Crystal record: Mg6SSe2Te3 (Pm)

Mg6SSe2Te3 was built from Zn6SSe2Te3 (Pm; itself made from ZnSe by substitution) by replacing Zn by Mg.

PBEsol: plane-wave DFT (VASP), gave the structure
HSE06@PBE: hybrid DFT (GPAW), at the PBEsol geometry
PET-OMAD-S: machine-learned potential, relaxed for itself

Computing times, on virtual CPUs of a shared Intel Xeon server
Method | k-points | One run
PBEsol (VASP) | 4×7×3 | not given
r2SCAN (VASP) | 4×7×3 | not given
HSE06@PBE (GPAW) | 2×4×2 | 3.3 min on 4 CPUs
PET-OMAD-S | n/a | under 1 s on 1 CPU
One run is the wall time to compute the 12-atom cell from scratch, at fixed geometry with those k-points, plus any analysis of its bands, orbitals and charges, which differs between methods.

Spin-orbit coupling is left out of the properties listed below, though the crystal holds Te. The formation energy's elemental references include the S8 molecule.

Monoclinic, Pm (No. 6), with a = 7.503 Å, b = 4.345 Å, c = 10.596 Å, β = 90.6°
S 1b (0.832, 1/2, 0.9102)
Mg 1a (0.976, 0, 0.9748), 1b (0.536, 1/2, 0.0140), 1a (0.349, 0, 0.6670), 1b (0.177, 1/2, 0.3184), 1b (0.815, 1/2, 0.6773), 1a (0.652, 0, 0.3468)
Se 1a (0.671, 0, 0.5901), 1b (0.508, 1/2, 0.2587)
Te 1a (0.342, 0, 0.9269), 1b (0.159, 1/2, 0.5804), 1a (0.984, 0, 0.2355)

Band gap (eV): PBEsol gives 1.85, HSE06@PBE gives 2.72
Formation energy (eV/atom): PBEsol gives −1.029, PET-OMAD-S gives −1.034
Volume per atom (Å³): PBEsol gives 28.78, PET-OMAD-S gives 28.76
Bulk modulus (GPa): PET-OMAD-S gives 41
Harmonic-mean electron mass (m_e): PBEsol gives 0.202
Harmonic-mean hole mass (m_e): PBEsol gives 0.67

In PBEsol the gap is nearly direct; the valence edge is mainly Te p; the conduction edge is mainly Mg s and Te s.

At 0 K, PET-OMAD-S finds no imaginary vibration in a supercell of 24 atoms.